Relaxed structures from a DFT study of Cr on Si's site in Si2ON2 (Cmc21)

They can include metastable forms and reference structures, such as a clean host or a free molecule. Learned potentials proposed many of the starting structures, and made any amorphous part.

A periodic cell (CrN32O16Si31, charge +1, net moment 1 μB), relaxed in DD-RSH-CAM:
80
Lattice="8.8846 -5.5009 0 -8.8846 -5.5009 0 0 -5.5009 -9.712" pbc="T T T"
Si -1.574 -10.196 -9.702
Si 7.191 -10.174 -9.707
Si -2.84 -7.444 -9.71
O 4.475 -12.629 -9.552
Cr -7.354 -10.128 -9.626
O -0.136 -15.305 -9.508
O -4.458 -12.634 -9.535
O 0.002 -9.928 -9.5
N -2.558 -14.426 -8.937
N 2.568 -14.38 -8.911
N -6.893 -11.715 -8.927
N -1.984 -11.686 -8.937
N 1.985 -11.681 -8.944
N 6.896 -11.678 -8.938
N -2.457 -8.933 -8.938
N 2.467 -8.943 -8.947
Si -1.571 -11.832 -7.277
Si 1.575 -11.832 -7.28
Si -2.834 -9.075 -7.269
Si 2.858 -9.077 -7.278
Si 5.99 -9.066 -7.265
Si -1.581 -6.31 -7.279
Si 1.574 -6.33 -7.258
Si -5.966 -9.063 -7.237
O 0.005 -12.112 -7.083
O -0.001 -6.563 -7.083
O -4.407 -9.347 -7.034
O 4.422 -9.336 -7.035
N -2.468 -13.079 -6.509
N 2.48 -13.075 -6.51
N -6.893 -10.325 -6.525
N -1.951 -10.334 -6.513
N 1.967 -10.333 -6.521
N 6.891 -10.324 -6.516
N -2.444 -7.579 -6.513
N 2.453 -7.585 -6.509
Si 1.569 -10.187 -4.866
Si -5.999 -7.435 -4.858
Si -2.854 -7.434 -4.856
Si 2.869 -7.421 -4.863
Si -1.579 -4.686 -4.858
Si 1.569 -4.677 -4.861
Si -1.572 -10.185 -4.85
Si 6.021 -7.437 -4.849
O -0.002 -4.418 -4.662
O 0.005 -9.925 -4.62
O -4.431 -7.171 -4.643
O 4.441 -7.181 -4.633
N -1.984 -11.677 -4.086
N 1.978 -11.686 -4.105
N -6.433 -8.92 -4.092
N -2.457 -8.926 -4.089
N 2.461 -8.923 -4.097
N 6.43 -8.929 -4.084
N -1.977 -6.176 -4.086
N 1.984 -6.169 -4.093
Si 2.943 -9 -2.48
Si -7.334 -6.407 -2.483
Si -2.881 -9.061 -2.436
Si -1.574 -6.33 -2.427
Si 1.565 -6.317 -2.437
Si 7.276 -6.306 -2.425
Si -2.826 -3.582 -2.424
Si 2.863 -3.585 -2.439
O -0.009 -11.994 -2.207
O 4.466 -9.356 -2.208
O -4.455 -9.32 -2.232
O 0.003 -6.603 -2.224
N 2.054 -10.357 -1.697
N -2.046 -10.338 -1.657
N -6.442 -7.586 -1.663
N -2.463 -7.582 -1.658
N 2.463 -7.585 -1.663
N 6.455 -7.596 -1.657
N -1.969 -4.841 -1.653
N 1.978 -4.834 -1.665
Si -2.883 -7.424 0
Si 2.91 -7.389 -0.005
Si 1.571 -4.692 -0.001
Si 2.872 -1.961 0

A periodic cell (CrN32O16Si31, net moment 2 μB), relaxed in DD-RSH-CAM:
80
Lattice="8.8846 -5.5009 0 -8.8846 -5.5009 0 0 -5.5009 -9.712" pbc="T T T"
Si -1.575 -10.192 -9.706
Si 1.58 -10.193 -9.708
Si 7.207 -10.166 -9.701
Cr -7.363 -10.124 -9.706
O -0.138 -15.273 -9.462
O -4.469 -12.623 -9.535
O 4.475 -12.614 -9.547
O 0.003 -9.934 -9.5
N -2.579 -14.428 -8.942
N 2.579 -14.391 -8.916
N -6.925 -11.721 -8.932
N -1.99 -11.683 -8.941
N 1.991 -11.681 -8.943
N 6.906 -11.676 -8.936
N -2.457 -8.928 -8.939
N 2.474 -8.941 -8.945
Si -1.569 -11.829 -7.283
Si 1.581 -11.834 -7.283
Si -5.971 -9.071 -7.255
Si -2.837 -9.071 -7.27
Si 2.849 -9.076 -7.275
Si 5.984 -9.063 -7.267
Si -1.576 -6.307 -7.275
Si 1.576 -6.322 -7.271
O 0.005 -12.111 -7.093
O -0.002 -6.555 -7.053
O -4.404 -9.342 -7.019
O 4.418 -9.331 -7.023
N -2.464 -13.075 -6.513
N 2.476 -13.081 -6.511
N -6.881 -10.33 -6.516
N -1.948 -10.33 -6.515
N 1.965 -10.337 -6.519
N 6.885 -10.321 -6.516
N -2.445 -7.575 -6.511
N 2.446 -7.585 -6.51
Si 1.583 -10.191 -4.854
Si -6.012 -7.442 -4.853
Si -2.859 -7.433 -4.852
Si 2.872 -7.438 -4.858
Si 6.024 -7.43 -4.85
Si -1.576 -4.682 -4.858
Si 1.58 -4.691 -4.857
Si -1.562 -10.185 -4.849
O 4.447 -7.17 -4.653
O 0.003 -4.432 -4.669
O 0.011 -9.923 -4.631
O -4.436 -7.182 -4.646
N -1.979 -11.673 -4.084
N 1.981 -11.692 -4.104
N -6.428 -8.933 -4.091
N -2.449 -8.925 -4.088
N 2.479 -8.931 -4.099
N 6.442 -8.92 -4.086
N -1.985 -6.17 -4.085
N 1.987 -6.183 -4.087
Si -2.878 -9.068 -2.434
Si 2.893 -9.07 -2.443
Si -7.302 -6.337 -2.444
Si -1.578 -6.327 -2.424
Si 1.575 -6.333 -2.428
Si 7.308 -6.314 -2.422
Si -2.84 -3.569 -2.426
Si 2.855 -3.584 -2.431
O 0.003 -12.052 -2.223
O -4.452 -9.329 -2.237
O 4.468 -9.311 -2.23
O -0.002 -6.596 -2.23
N 2.03 -10.353 -1.722
N -2.026 -10.337 -1.656
N -6.448 -7.603 -1.665
N -2.468 -7.582 -1.657
N 2.458 -7.592 -1.655
N 6.46 -7.589 -1.654
N -1.975 -4.835 -1.655
N 1.982 -4.845 -1.658
Si -2.9 -7.421 0
Si 2.906 -7.408 -0.004
Si -2.843 -1.935 0
Si 2.851 -1.944 -0.008

A periodic cell (CrN32O16Si31, charge -1, net moment 3 μB), relaxed in DD-RSH-CAM:
80
Lattice="8.8846 -5.5009 0 -8.8846 -5.5009 0 0 -5.5009 -9.712" pbc="T T T"
Si -2.949 -12.895 -9.702
Si -1.563 -10.182 -9.694
Si -2.85 -7.423 -9.702
O -4.508 -12.556 -9.555
O 4.47 -12.614 -9.587
Si 7.18 -10.123 -9.619
O 0.019 -9.944 -9.501
O -0.26 -15.205 -9.159
N 1.99 -11.707 -8.963
N 2.513 -8.975 -8.968
N 2.589 -14.402 -8.925
N -2.005 -11.669 -8.932
N 6.852 -11.661 -8.908
N -2.441 -8.915 -8.928
N 6.18 -8.907 -8.935
N 1.874 -6.289 -8.949
Si 1.588 -11.86 -7.303
Si -1.567 -11.819 -7.278
Si -5.978 -9.091 -7.302
Si -2.842 -9.061 -7.261
Si 2.837 -9.081 -7.287
Si -1.59 -6.288 -7.264
Si 1.549 -6.331 -7.308
Si 5.951 -9.04 -7.248
O 0.004 -12.11 -7.1
O -4.401 -9.348 -7.015
O 4.397 -9.314 -6.959
O -0.029 -6.547 -7.006
N -2.464 -13.056 -6.5
N 2.48 -13.104 -6.527
N -6.867 -10.355 -6.532
N 1.962 -10.355 -6.545
N -1.941 -10.317 -6.503
N 6.857 -10.302 -6.502
N -2.452 -7.567 -6.495
N 2.421 -7.596 -6.528
Si 1.605 -10.213 -4.873
Si -6.012 -7.478 -4.879
Si 2.877 -7.454 -4.888
Si -1.569 -4.667 -4.858
Si 1.594 -4.72 -4.882
Si -1.543 -10.168 -4.838
Si -2.858 -7.424 -4.838
Si 6.037 -7.402 -4.835
O 4.454 -7.155 -4.667
O 0.015 -4.446 -4.681
O 0.033 -9.917 -4.638
O -4.438 -7.201 -4.638
N 1.959 -11.74 -4.16
N -1.974 -11.644 -4.055
N -6.407 -8.971 -4.107
N 2.525 -8.956 -4.143
N -2.417 -8.904 -4.066
N 6.487 -8.885 -4.077
N 1.983 -6.212 -4.101
N -1.999 -6.147 -4.073
Si 2.928 -9.101 -2.476
Si -7.251 -6.341 -2.48
Si -2.858 -9.059 -2.411
Si 1.582 -6.363 -2.439
Si -1.58 -6.314 -2.415
Si 7.344 -6.278 -2.39
Si 2.868 -3.609 -2.442
Si -2.798 -3.535 -2.42
O 4.516 -9.255 -2.256
O 0.038 -12.02 -2.215
O -4.432 -9.355 -2.246
O -0.005 -6.604 -2.239
N 2.142 -10.402 -1.823
N -6.447 -7.638 -1.687
N 2.451 -7.628 -1.677
N 1.993 -4.872 -1.672
N -1.98 -10.3 -1.611
N -2.485 -7.558 -1.643
N 6.503 -7.564 -1.633
N -1.952 -4.815 -1.647
Cr 1.409 -10.129 -0.066
Si 2.9 -7.463 -0.011
Si 1.601 -4.717 -0.005
Si 2.814 -1.938 -0.014

A periodic cell (CrN32O16Si31, charge -2, net moment 4 μB), relaxed in DD-RSH-CAM:
80
Lattice="8.8846 -5.5009 0 -8.8846 -5.5009 0 0 -5.5009 -9.712" pbc="T T T"
Si -2.99 -12.89 -9.694
Si -1.569 -10.176 -9.686
Si -2.847 -7.4 -9.7
O -4.542 -12.532 -9.559
O 4.49 -12.525 -9.636
Si 7.185 -10.094 -9.58
O 0.017 -9.951 -9.499
O -0.336 -15.114 -9.005
N 1.98 -11.722 -8.973
N 2.55 -9.022 -8.977
N 1.768 -6.412 -8.953
N 2.704 -14.372 -8.927
N -2.025 -11.666 -8.93
N 6.865 -11.653 -8.898
N -2.452 -8.905 -8.925
N 6.104 -8.911 -8.938
Si 1.593 -11.878 -7.312
Si -1.566 -11.817 -7.28
Si -5.957 -9.093 -7.328
Si -2.841 -9.054 -7.251
Si 2.829 -9.09 -7.288
Si -1.581 -6.271 -7.255
Si 1.537 -6.343 -7.332
Si 5.931 -9.031 -7.243
O 0.002 -12.11 -7.107
O -4.384 -9.352 -6.957
O 4.386 -9.308 -6.924
O -0.035 -6.524 -6.938
N 2.476 -13.119 -6.525
N -2.465 -13.048 -6.496
N -6.846 -10.369 -6.55
N 1.962 -10.371 -6.549
N -1.926 -10.31 -6.501
N 6.833 -10.295 -6.492
N -2.444 -7.559 -6.49
N 2.409 -7.608 -6.529
Si 1.622 -10.23 -4.87
Si -6.01 -7.495 -4.887
Si 2.875 -7.463 -4.899
Si -1.564 -4.659 -4.859
Si 1.604 -4.731 -4.907
Si -1.531 -10.163 -4.835
Si -2.852 -7.421 -4.836
Si 6.036 -7.392 -4.831
O 4.453 -7.152 -4.673
O 0.022 -4.445 -4.697
O 0.045 -9.931 -4.637
O -4.433 -7.216 -4.639
N 1.964 -11.763 -4.176
N 2.541 -8.962 -4.156
N -6.396 -8.99 -4.113
N -2.393 -8.894 -4.056
N 6.504 -8.871 -4.072
N 1.978 -6.22 -4.113
N -2.003 -6.137 -4.066
N -1.988 -11.627 -4.046
Si 2.932 -9.106 -2.479
Si -7.238 -6.343 -2.485
Si -2.846 -9.059 -2.402
Si 1.59 -6.372 -2.448
Si -1.58 -6.311 -2.408
Si 7.36 -6.269 -2.382
Si 2.872 -3.62 -2.445
Si -2.787 -3.523 -2.416
O 0.043 -12.058 -2.272
O -4.421 -9.373 -2.256
O 4.531 -9.242 -2.265
O -0.005 -6.608 -2.245
N 2.155 -10.411 -1.884
N -6.443 -7.655 -1.697
N 2.476 -7.617 -1.696
N 1.988 -4.881 -1.679
N -1.948 -10.285 -1.592
N 6.52 -7.558 -1.627
N -2.498 -7.548 -1.635
N -1.948 -4.81 -1.641
Cr 1.307 -10.109 -0.118
Si 2.927 -7.466 -0.015
Si 1.606 -4.733 -0.007
Si 2.776 -1.954 -0.008

A periodic cell (CrN32O16Si31, charge -3, net moment 3 μB), relaxed in DD-RSH-CAM:
80
Lattice="8.8846 -5.5009 0 -8.8846 -5.5009 0 0 -5.5009 -9.712" pbc="T T T"
Cr 1.074 -15.662 -9.682
Si 2.871 -12.96 -9.702
Si 2.82 -7.433 -9.708
O -4.466 -12.655 -9.559
O 4.44 -12.58 -9.611
Si 7.455 -10.156 -9.632
O -0.006 -9.922 -9.536
N -2.506 -14.413 -8.955
N -1.997 -11.669 -8.962
N 1.963 -11.679 -8.959
N 6.888 -11.705 -9.014
N 2.514 -8.986 -8.969
N -2.492 -8.92 -8.979
N 2.54 -14.35 -8.897
N 1.89 -6.339 -8.91
O 8.51 -10.25 -8.266
Si -1.311 -6.073 -7.433
Si -1.583 -11.793 -7.3
Si 1.586 -11.843 -7.296
Si -5.976 -9.06 -7.315
Si 2.876 -9.079 -7.295
Si 6.019 -9.056 -7.288
Si -2.82 -8.969 -7.285
Si 1.604 -6.344 -7.284
O -0.006 -12.07 -7.104
O 4.446 -9.329 -7.071
O -4.387 -9.273 -7.018
O 0.077 -6.7 -6.846
N -2.374 -7.49 -6.573
N 2.451 -13.086 -6.5
N -2.469 -13.044 -6.525
N -6.808 -10.356 -6.508
N -1.95 -10.288 -6.545
N 1.991 -10.342 -6.531
N 6.815 -10.316 -6.462
N 2.521 -7.597 -6.511
Si -1.556 -10.157 -4.878
Si 1.608 -10.2 -4.858
Si 2.891 -7.451 -4.862
Si -5.999 -7.447 -4.867
Si -2.82 -7.399 -4.939
Si 6.039 -7.416 -4.858
Si -1.576 -4.681 -4.864
Si 1.605 -4.702 -4.886
O 0.026 -9.928 -4.673
O -4.415 -7.182 -4.687
O 0.018 -4.437 -4.684
O 4.465 -7.164 -4.629
N 1.983 -11.71 -4.126
N -1.975 -11.649 -4.115
N -6.418 -8.939 -4.098
N -2.429 -8.892 -4.117
N 2.496 -8.936 -4.114
N 6.457 -8.904 -4.091
N -1.985 -6.156 -4.08
N 1.999 -6.19 -4.094
Si -2.849 -9.073 -2.447
Si 2.838 -9.105 -2.421
Si -7.313 -6.304 -2.444
Si -1.584 -6.317 -2.433
Si 1.59 -6.335 -2.435
Si 7.3 -6.294 -2.431
Si -2.87 -3.556 -2.443
Si 2.859 -3.562 -2.437
O -0.015 -12.131 -2.303
O -4.442 -9.301 -2.272
O 4.445 -9.322 -2.255
O -0.001 -6.562 -2.241
N 1.942 -10.334 -1.79
N -2.023 -10.335 -1.68
N -6.45 -7.595 -1.674
N -2.461 -7.572 -1.671
N 2.452 -7.586 -1.673
N 6.423 -7.58 -1.693
N -1.988 -4.821 -1.672
N 1.986 -4.837 -1.675
Si -2.894 -7.443 -0.011
Si -1.595 -4.669 -0.01
Si 1.583 -4.696 -0.007
Si -2.884 -1.909 -0.032

A periodic cell (CrN32O16Si31, charge -4, net moment 4 μB), relaxed in DD-RSH-CAM:
80
Lattice="8.8846 -5.5009 0 -8.8846 -5.5009 0 0 -5.5009 -9.712" pbc="T T T"
Si 2.888 -12.971 -9.681
Si 1.59 -10.194 -9.707
Si 2.837 -7.421 -9.691
Cr 0.982 -15.637 -9.629
O -4.431 -12.713 -9.614
O 4.467 -12.574 -9.59
O -0.01 -9.939 -9.549
N -2.482 -14.458 -8.972
N -1.99 -11.688 -8.983
N 1.979 -11.676 -8.951
N 6.963 -11.671 -9.011
N 2.505 -8.98 -8.969
N -2.476 -8.917 -8.989
N 2.559 -14.36 -8.88
N 1.998 -6.304 -8.893
O 0.066 -5.103 -7.896
Si -1.242 -6.154 -7.396
Si -1.58 -11.816 -7.319
Si 1.598 -11.828 -7.289
Si -5.98 -9.076 -7.293
Si 6.012 -9.104 -7.321
Si -2.834 -8.984 -7.301
Si 2.848 -9.017 -7.284
Si 1.383 -6.215 -7.347
O 0 -12.073 -7.112
O 4.432 -9.325 -7.086
O -4.386 -9.291 -7.014
O 0.026 -7 -6.736
N -2.466 -13.079 -6.56
N -1.958 -10.307 -6.572
N -2.441 -7.495 -6.597
N 2.457 -13.073 -6.494
N 1.984 -10.323 -6.526
N 6.836 -10.342 -6.493
N 2.48 -7.55 -6.529
N -6.755 -10.358 -6.446
Si -2.851 -7.407 -4.962
Si -1.575 -10.178 -4.906
Si 1.592 -10.177 -4.857
Si -6.025 -7.429 -4.857
Si 2.856 -7.428 -4.904
Si 6.011 -7.449 -4.902
Si -1.579 -4.696 -4.887
Si 1.61 -4.695 -4.87
O -0.001 -9.943 -4.675
O -4.436 -7.178 -4.671
O 4.449 -7.181 -4.659
O 0.009 -4.455 -4.678
N -1.997 -11.682 -4.165
N -2.463 -8.911 -4.159
N 1.978 -11.683 -4.114
N -6.463 -8.905 -4.076
N 2.461 -8.904 -4.111
N 6.435 -8.927 -4.106
N -1.995 -6.175 -4.099
N 2.011 -6.17 -4.068
Si -2.895 -9.076 -2.5
Si -1.579 -6.331 -2.453
Si 7.264 -6.327 -2.486
Si -2.9 -3.573 -2.452
Si 2.798 -9.09 -2.418
Si -7.342 -6.269 -2.428
Si 1.604 -6.323 -2.421
Si 2.818 -3.524 -2.425
O -0.047 -12.13 -2.343
O -4.48 -9.256 -2.295
O 4.414 -9.337 -2.269
O 0.006 -6.546 -2.249
N -2.134 -10.384 -1.764
N 1.863 -10.287 -1.793
N -6.477 -7.563 -1.66
N -2.429 -7.609 -1.697
N 2.474 -7.564 -1.656
N 6.416 -7.601 -1.699
N -2.009 -4.841 -1.685
N 1.979 -4.818 -1.664
Si -1.419 -10.144 -0.127
Si -2.864 -7.484 -0.029
Si -1.598 -4.68 -0.023
Si -2.845 -1.878 -0.018

A periodic cell (CrN32O16Si31, charge -3, net moment 5 μB), relaxed in DD-RSH-CAM:
80
Lattice="8.8846 -5.5009 0 -8.8846 -5.5009 0 0 -5.5009 -9.712" pbc="T T T"
Si 2.859 -12.982 -9.704
Si 2.824 -7.428 -9.701
O -4.462 -12.647 -9.572
O 4.428 -12.594 -9.612
Si 7.382 -10.165 -9.613
O 0.001 -9.919 -9.539
N -2.548 -14.413 -8.96
N -1.992 -11.671 -8.96
N 1.959 -11.693 -8.962
N 6.841 -11.706 -8.992
N 2.52 -8.992 -8.967
N -2.481 -8.923 -8.972
N 2.56 -14.376 -8.902
N 1.933 -6.324 -8.901
O 8.478 -10.194 -8.332
Si -1.363 -6.108 -7.41
Si -1.577 -11.795 -7.298
Si 1.59 -11.85 -7.296
Si -5.97 -9.068 -7.32
Si 2.87 -9.078 -7.292
Si -2.816 -8.977 -7.281
Si 6.013 -9.048 -7.286
Si 1.615 -6.339 -7.297
O -0.003 -12.071 -7.095
O 4.443 -9.316 -7.055
O -4.378 -9.259 -7.003
O 0.07 -6.666 -6.878
N -2.359 -7.494 -6.565
N 2.455 -13.094 -6.505
N -2.463 -13.044 -6.52
N -6.806 -10.355 -6.506
N 1.998 -10.352 -6.531
N -1.949 -10.291 -6.539
N 6.821 -10.307 -6.465
N 2.497 -7.606 -6.502
Si -1.548 -10.162 -4.873
Si 1.619 -10.208 -4.857
Si -5.993 -7.454 -4.874
Si 2.885 -7.455 -4.864
Si -2.811 -7.401 -4.928
Si 6.037 -7.409 -4.856
Si -1.57 -4.672 -4.864
Si 1.61 -4.702 -4.884
O 0.033 -9.941 -4.673
O -4.406 -7.19 -4.699
O 0.022 -4.429 -4.689
O 4.462 -7.16 -4.641
N 1.996 -11.719 -4.13
N -1.986 -11.642 -4.1
N -6.406 -8.943 -4.096
N -2.411 -8.89 -4.109
N 2.506 -8.94 -4.119
N 6.46 -8.897 -4.088
N 1.999 -6.191 -4.093
N -1.983 -6.149 -4.079
Si -2.841 -9.069 -2.444
Si 2.836 -9.109 -2.425
Si -7.307 -6.309 -2.448
Si -1.577 -6.312 -2.431
Si 1.597 -6.333 -2.434
Si 7.307 -6.298 -2.423
Si -2.87 -3.557 -2.44
Si 2.867 -3.563 -2.432
O -0.013 -12.153 -2.313
O -4.431 -9.309 -2.27
O 4.447 -9.326 -2.257
O 0.005 -6.548 -2.241
N 1.925 -10.33 -1.821
N -2.013 -10.332 -1.659
N -6.443 -7.597 -1.672
N -2.453 -7.57 -1.67
N 2.458 -7.586 -1.68
N 6.421 -7.578 -1.685
N -1.988 -4.821 -1.667
N 1.997 -4.839 -1.67
Cr 1.02 -10.1 -0.01
Si -2.898 -7.436 -0.011
Si -1.586 -4.672 -0.006
Si 1.592 -4.702 -0.003
Si -2.901 -1.922 -0.027

A periodic cell (CrN32O16Si31, charge +2), relaxed in HSE06:
80
Lattice="8.8846 -5.5009 0 -8.8846 -5.5009 0 0 -5.5009 -9.712" pbc="T T T"
Si -1.565 -10.183 -9.711
O -0.03 -15.369 -9.511
O 4.446 -12.655 -9.471
O -4.445 -12.569 -9.471
O 0.003 -9.85 -9.458
N 1.944 -11.689 -8.957
N 6.911 -11.682 -8.959
N -6.898 -11.65 -8.959
N -2.476 -8.939 -8.953
N 2.49 -8.934 -8.957
N -2.517 -14.422 -8.949
N 2.498 -14.439 -8.944
N -1.94 -11.684 -8.949
Si -1.566 -11.834 -7.276
Si 1.564 -11.827 -7.277
Si -2.838 -9.086 -7.283
Si 2.87 -9.086 -7.277
Si 6.007 -9.072 -7.268
Si -1.598 -6.323 -7.286
Si -5.979 -9.083 -7.209
Si 1.558 -6.323 -7.219
O -4.425 -9.425 -7.074
O -0.004 -6.641 -7.129
O 0.006 -12.175 -7.046
O 4.434 -9.397 -7.032
N -2.498 -13.068 -6.523
N 2.503 -13.068 -6.528
N -6.94 -10.314 -6.517
N -1.927 -10.323 -6.523
N 1.936 -10.319 -6.526
N 6.935 -10.32 -6.531
N -2.49 -7.575 -6.529
N 2.495 -7.565 -6.534
Si 1.559 -10.163 -4.859
Si -5.997 -7.413 -4.852
Si -2.865 -7.42 -4.857
Si 2.882 -7.403 -4.858
Si 6.018 -7.421 -4.854
Si -1.582 -4.672 -4.856
Si -1.571 -10.17 -4.85
Si 1.552 -4.658 -4.837
O 0.001 -9.845 -4.581
O -4.438 -7.091 -4.612
O 4.444 -7.095 -4.601
O -0.01 -4.34 -4.618
N -1.942 -11.682 -4.1
N 1.949 -11.673 -4.092
N -6.398 -8.919 -4.102
N -2.502 -8.93 -4.104
N 2.495 -8.922 -4.104
N 6.385 -8.932 -4.1
N -1.945 -6.18 -4.102
N 1.941 -6.174 -4.107
Si 2.944 -9.019 -2.47
Si -7.345 -6.402 -2.461
Si -2.886 -9.063 -2.439
Si -1.577 -6.334 -2.433
Si 1.543 -6.327 -2.445
Si 7.282 -6.319 -2.432
Si -2.839 -3.587 -2.43
Si 2.87 -3.605 -2.442
O -4.453 -9.387 -2.173
O 4.461 -9.41 -2.162
O -0.008 -6.676 -2.184
O -0.014 -12.08 -2.143
N -1.988 -10.319 -1.675
N -6.413 -7.589 -1.674
N -2.503 -7.568 -1.669
N 2.481 -7.574 -1.678
N 6.399 -7.579 -1.672
N -1.932 -4.827 -1.67
N 1.943 -4.833 -1.674
N 2.019 -10.341 -1.647
Si -2.859 -7.407 0
Si 2.886 -7.36 -0.033
Cr -7.279 -4.672 -0.012
Si 1.555 -4.677 -0.008
Si 7.209 -4.683 -0.011
Si -2.853 -1.951 -0.004
Si 2.922 -1.988 -0.037
